Magnetic moments of Sr4V2TlO9 (Fmm2)

The starting structure is that of Sr4Fe2TlO9 (Fmm2), with Fe replaced by V.

Method
VASP relaxed the atoms and the lattice in PBE+U, with PBE PAW potentials (O, V_pv, Sr_sv, Tl_d), a 520 eV cutoff, Gaussian smearing of 0.05 eV, U = 3.25 eV on V d and 6×6×6 k-points along the computed cell's own vectors. r2SCAN was run once at that geometry, with no U, from the same starting spins. The spins are collinear and spin–orbit coupling is left out, so no moment has an orbital part. An atom's moment is the part within a sphere round it, so the atoms' moments needn't add up to the cell's. In a test, such moments on V to Ni lay typically 0.2 to 0.4 μB from measured ordered moments. In a test, a search of spin orders like the one below ended with antiparallel spins for three in four known antiferromagnets, and with parallel ones for seven in eight ferromagnets.

Computing times, on virtual CPUs of a shared server
Method | k-points | Work | Runs | Total CPU time
PBE+U (VASP) | 6×6×6 | 1 cell of 16 atoms, relaxed | 4 | 6.6 h
r2SCAN (VASP) | 6×6×6 | 1 cell of 16 atoms, fixed geometry | 1 | 3 h
A total includes any relaxation, mostly from another method's geometry, and further runs for band edges, spin states, other properties or references, whose cells and meshes can differ.

A machine-learned potential finds that the relaxed structure, once disturbed, distorts and gains about 8 meV per atom or more. In a metal, r2SCAN tends to overstate moments. The PBE+U formation energy is against the pure elements, each relaxed by the same method but with no U on V. It includes the fitted corrections of Wang et al. (2021) that the Materials Project uses: −0.687 eV for each O and −1.700 eV for each V. In a test on known compounds, such values lay typically 0.05 eV per atom from measured enthalpies, and over 0.18 in one case of ten. It doesn't show whether the crystal is stable against other compounds.

Structure
The crystal is orthorhombic (Fmm2). Its 16-atom cell in JSON:
{"lattice_angstrom": [[-2.7611, 0.0, -2.7668], [2.7611, 0.0, -2.7668], [-2.7611, -15.2285, 0.0]], "species": ["O", "O", "O", "O", "O", "O", "O", "O", "O", "V", "V", "Sr", "Sr", "Sr", "Sr", "Tl"], "fractional": [[0.0846, 0.9136, 0.829], [0.9136, 0.0846, 0.171], [0.6472, 0.8518, 0.7046], [0.1472, 0.3519, 0.7046], [0.3519, 0.1472, 0.2954], [0.8518, 0.6472, 0.2954], [0.211, 0.7877, 0.5766], [0.7877, 0.211, 0.4234], [0.5433, 0.5433, 0.0], [0.1475, 0.8527, 0.7051], [0.8527, 0.1475, 0.2949], [0.5859, 0.4168, 0.8309], [0.4168, 0.5859, 0.1691], [0.7053, 0.2943, 0.589], [0.2943, 0.7053, 0.411], [0.9887, 0.9887, 0.0]]}

Spin moments in μB, in the same order of atoms:
PBE+U: −0.03 −0.03 0.00 0.00 0.00 0.00 −0.02 −0.02 0.15 0.83 0.83 0.00 0.00 0.00 0.00 0.05
r2SCAN: −0.04 −0.04 0.02 0.02 0.02 0.02 −0.03 −0.03 0.03 0.73 0.73 0.00 0.00 0.00 0.00 0.01

Results
Net spin moment of the 16-atom cell: PBE+U gives 1.83 μB, r2SCAN gives 1.46 μB
Formation energy: PBE+U gives −2.717 eV/atom
Volume: PBE+U gives 14.54 Å³ per atom

In PBE+U the state given has parallel spins, and no gap or one of under 0.1 eV. Its spins started with sizes of 3 μB on V. The crystal was first relaxed from a start with parallel spins, and one other pattern of signs was then tried at that geometry. The first state is the one given. The other had antiparallel spins that cancel, and lay 4 meV per atom of V above it. So small a difference leaves the true order open. The relaxation kept the symmetry of the atoms and their starting spins. Any distortions of under 0.02 Å were then averaged out.